Relaxed structures: BiSb3Se3Te3

One point defect at a time was put into a sheet of BiSb3Se3Te3: Se-on-Sb antisite (next to 1 Se and 5 Te); Se-on-Sb antisite (next to 3 Se and 3 Te); Se-on-Sb antisite (next to 3 Se). The perfect cell has 20 atoms. Its lattice was held, and the atoms relaxed.

A sheet of BiSb3Se3Te3, relaxed in PBEsol (VASP):
20
Lattice="7.1826 4.1468 0 -7.1826 4.1468 0 0 0 20.3489" pbc="T T F"
Te 1.269 2.073 6.495
Te 1.269 6.22 6.495
Se -2.465 4.147 6.742
Se 4.718 4.147 6.742
Sb -4.73 4.147 8.224
Sb 2.453 4.147 8.224
Bi -1.232 2.073 8.329
Bi -1.232 6.22 8.329
Te 3.549 2.073 10.347
Te 3.549 6.22 10.347
Te -7.151 4.147 10.359
Te 0.032 4.147 10.359
Sb -2.378 4.147 12.299
Sb 4.804 4.147 12.299
Sb 1.183 2.073 12.437
Sb 1.183 6.22 12.437
Se -1.203 2.073 13.814
Se -4.799 4.147 13.845
Se 2.383 4.147 13.845
Se -1.203 6.22 13.814

A neutral Se-on-Sb antisite (next to 1 Se and 5 Te) in a sheet of BiSb3Se3Te3, 20-atom cell, spin-polarized, relaxed in PBEsol (VASP):
20
Lattice="7.1826 4.1468 0 -7.1826 4.1468 0 0 0 20.3489" pbc="T T F"
Te 1.19 2.458 6.469
Te 1.19 5.835 6.469
Se -2.559 4.147 6.69
Se 4.739 4.147 6.862
Se -4.824 4.147 7.417
Bi -1.245 2.079 8.436
Bi -1.245 6.215 8.436
Sb 2.539 4.147 8.489
Te -7.055 4.147 10.288
Te -3.637 2.167 10.382
Te 0.04 4.147 10.437
Te -3.637 6.126 10.382
Sb 4.801 4.147 12.12
Sb 1.189 2.089 12.509
Sb -2.309 4.147 12.451
Sb 1.189 6.204 12.509
Se -1.174 2.068 13.847
Se 2.43 4.147 13.836
Se -1.174 6.226 13.847
Se -4.813 4.147 13.907

A neutral Se-on-Sb antisite (next to 3 Se and 3 Te) in a sheet of BiSb3Se3Te3, 20-atom cell, relaxed in PBEsol (VASP):
20
Lattice="7.1826 4.1468 0 -7.1826 4.1468 0 0 0 20.3489" pbc="T T F"
Te 1.357 2.123 6.531
Te 1.357 6.171 6.531
Se -2.489 4.147 6.739
Se 4.844 4.147 6.725
Sb -4.78 4.147 8.188
Bi -1.198 2.095 8.283
Bi -1.198 6.198 8.283
Sb 2.563 4.147 8.358
Te 0.199 4.147 10.238
Te -7.159 4.147 10.324
Te -3.544 2.149 10.407
Te -3.544 6.145 10.407
Sb 4.646 4.147 12.18
Sb 1.149 2.015 12.403
Sb 1.149 6.278 12.403
Se -2.12 4.147 12.462
Se -1.211 2.307 13.729
Se -1.211 5.986 13.729
Se 2.42 4.147 13.774
Se -5.596 4.147 14.087

A neutral Se-on-Sb antisite (next to 3 Se) in a sheet of BiSb3Se3Te3, 20-atom cell, relaxed in PBEsol (VASP):
20
Lattice="7.1826 4.1468 0 -7.1826 4.1468 0 0 0 20.3489" pbc="T T F"
Te 1.276 2.049 6.503
Te 1.184 6.264 6.539
Se 4.649 4.236 6.729
Se -2.484 4.232 6.753
Sb -4.708 4.111 8.193
Sb 2.415 4.156 8.227
Bi -1.234 2.117 8.283
Bi -1.283 6.311 8.424
Te -0.036 4.232 10.265
Te 3.551 6.216 10.319
Te 0.031 0.115 10.418
Te 3.434 2.115 10.418
Sb 4.866 4.036 12.193
Sb -2.435 4.104 12.291
Sb 1.239 6.216 12.397
Se 1.044 2.302 12.633
Se -1.07 2.208 13.748
Se 2.17 4.061 13.79
Se -1.214 6.259 13.761
Se -4.397 3.468 14.03
